Relaxed structures: HfCoSi

In HfCoSi, one Hf atom in 8 was replaced by Ag or Cd. All runs used one cell of 24 atoms, in which the atoms and the lattice relaxed.

Ag substituting for Hf in HfCoSi (Pnma), 1 in 8, relaxed in r2SCAN:
24
Lattice="-6.337 3.8339 0.0079 6.337 3.8339 -0.0079 0.0087 -3.8339 -6.9785" pbc="T T T"
Co -2.213 0.958 -6.461
Co 4.103 0.958 -6.479
Si -4.529 0.958 -6.285
Si 1.811 0.958 -6.174
Hf -0.034 -0.995 -5.64
Hf -0.034 2.912 -5.64
Hf -3.192 2.855 -4.819
Hf 3.145 2.895 -4.827
Si -1.322 0.958 -4.216
Si 4.939 0.958 -4.221
Co 0.94 0.958 -3.953
Co 0.936 4.792 -3.971
Co -0.896 -0.97 -3.035
Co -0.896 2.887 -3.035
Si -4.964 2.865 -2.722
Si 1.373 2.886 -2.73
Ag -3.096 0.958 -2.298
Hf 3.201 0.958 -2.117
Hf 0.005 0.958 -1.364
Hf 0.058 4.792 -1.321
Si 4.51 2.895 -0.757
Si -1.827 2.856 -0.749
Co -4.126 2.864 -0.46
Co 2.211 2.887 -0.468

Ag substituting for Hf in HfCoSi (Pnma), 1 in 8, relaxed in PBEsol:
24
Lattice="-6.3064 3.8175 0.0101 6.3064 3.8175 -0.0101 0.0112 -3.8175 -6.9485" pbc="T T T"
Co 4.088 0.954 -6.468
Co -2.194 0.954 -6.433
Si -4.502 0.954 -6.255
Si 1.803 0.954 -6.136
Hf -0.035 -0.985 -5.627
Hf -0.035 2.894 -5.627
Hf -3.18 2.839 -4.783
Hf 3.126 2.887 -4.793
Si -1.316 0.954 -4.198
Si 4.919 0.954 -4.218
Co 0.941 4.772 -3.957
Co 0.942 0.954 -3.931
Co -0.9 -0.968 -3.02
Co -0.9 2.876 -3.02
Si -4.937 2.85 -2.702
Si 1.369 2.876 -2.712
Ag -3.077 0.954 -2.277
Hf 3.189 0.954 -2.122
Hf 0.004 0.954 -1.352
Hf 0.066 4.772 -1.303
Si -1.818 2.849 -0.757
Si 4.488 2.878 -0.767
Co -4.107 2.844 -0.458
Co 2.199 2.882 -0.468

Ag substituting for Hf in HfCoSi (Pnma), 1 in 8, relaxed in HSE06:
24
Lattice="-6.3404 3.8214 0.0102 6.3404 3.8214 -0.0102 0.0112 -3.8214 -6.9849" pbc="T T T"
Co -2.228 0.955 -6.486
Co 4.069 0.955 -6.438
Si -4.535 0.955 -6.3
Si 1.81 0.955 -6.198
Hf -0.037 -1.026 -5.636
Hf -0.037 2.937 -5.636
Hf 3.154 2.886 -4.854
Hf -3.186 2.846 -4.844
Si -1.306 0.955 -4.231
Si 4.928 0.955 -4.193
Co 0.928 0.955 -3.951
Co 0.922 4.777 -3.963
Co -0.859 -0.955 -3.05
Co -0.859 2.866 -3.05
Si -4.965 2.863 -2.726
Si 1.376 2.869 -2.737
Ag -3.107 0.955 -2.317
Hf 3.203 0.955 -2.089
Hf 0.022 0.955 -1.359
Hf 0.032 4.777 -1.352
Si 4.513 2.913 -0.751
Si -1.828 2.819 -0.741
Co -4.107 2.857 -0.451
Co 2.233 2.875 -0.461

Cd substituting for Hf in HfCoSi (Pnma), 1 in 8, relaxed in r2SCAN:
24
Lattice="-6.3554 3.8487 0.0081 6.3554 3.8487 -0.0081 0.009 -3.8487 -6.9776" pbc="T T T"
Co -2.233 0.962 -6.462
Co 4.117 0.962 -6.498
Si -4.54 0.962 -6.266
Si 1.812 0.962 -6.193
Hf -0.017 -1.002 -5.633
Hf -0.017 2.926 -5.633
Hf -3.2 2.886 -4.829
Hf 3.155 2.887 -4.838
Si -1.321 0.962 -4.252
Si 4.96 0.962 -4.22
Co 0.93 0.962 -3.973
Co 0.951 4.811 -3.954
Co -0.915 -0.969 -3.036
Co -0.915 2.893 -3.036
Si -5.001 2.905 -2.731
Si 1.354 2.868 -2.739
Cd -3.122 0.962 -2.245
Hf 3.206 0.962 -2.12
Hf 0.007 0.962 -1.345
Hf 0.055 4.811 -1.333
Si -1.809 2.893 -0.723
Si 4.547 2.88 -0.731
Co -4.126 2.89 -0.466
Co 2.229 2.883 -0.474

Cd substituting for Hf in HfCoSi (Pnma), 1 in 8, relaxed in PBEsol:
24
Lattice="-6.3257 3.8343 0.0094 6.3257 3.8343 -0.0094 0.0104 -3.8343 -6.9452" pbc="T T T"
Co 4.103 0.959 -6.481
Co -2.214 0.959 -6.432
Si -4.514 0.959 -6.234
Si 1.806 0.959 -6.153
Hf -0.017 -0.994 -5.616
Hf -0.017 2.911 -5.616
Hf -3.187 2.871 -4.792
Hf 3.138 2.881 -4.802
Si -1.314 0.959 -4.233
Si 4.94 0.959 -4.213
Co 0.933 0.959 -3.95
Co 0.954 4.793 -3.939
Co -0.919 -0.967 -3.019
Co -0.919 2.884 -3.019
Si -4.978 2.892 -2.711
Si 1.347 2.859 -2.72
Cd -3.105 0.959 -2.237
Hf 3.193 0.959 -2.122
Hf 0.004 0.959 -1.333
Hf 0.061 4.793 -1.316
Si -1.801 2.886 -0.729
Si 4.525 2.865 -0.738
Co -4.11 2.873 -0.463
Co 2.215 2.878 -0.472

Cd substituting for Hf in HfCoSi (Pnma), 1 in 8, relaxed in HSE06:
24
Lattice="-6.3621 3.832 0.0068 6.3621 3.832 -0.0068 0.0076 -3.832 -6.9882" pbc="T T T"
Co -2.251 0.958 -6.493
Co 4.076 0.958 -6.464
Si -4.553 0.958 -6.287
Si 1.808 0.958 -6.215
Hf -0.028 -1.049 -5.642
Hf -0.028 2.965 -5.642
Hf -3.199 2.872 -4.864
Hf 3.164 2.876 -4.871
Si -1.306 0.958 -4.279
Si 4.937 0.958 -4.184
Co 0.916 0.958 -3.968
Co 0.948 4.79 -3.928
Co -0.882 -0.948 -3.064
Co -0.882 2.864 -3.064
Si 1.345 2.846 -2.745
Si -5.017 2.902 -2.738
Cd -3.119 0.958 -2.255
Hf 3.21 0.958 -2.096
Hf 0.025 4.79 -1.362
Hf 0.028 0.958 -1.326
Si -1.803 2.859 -0.716
Si 4.559 2.889 -0.722
Co -4.11 2.87 -0.463
Co 2.252 2.878 -0.47
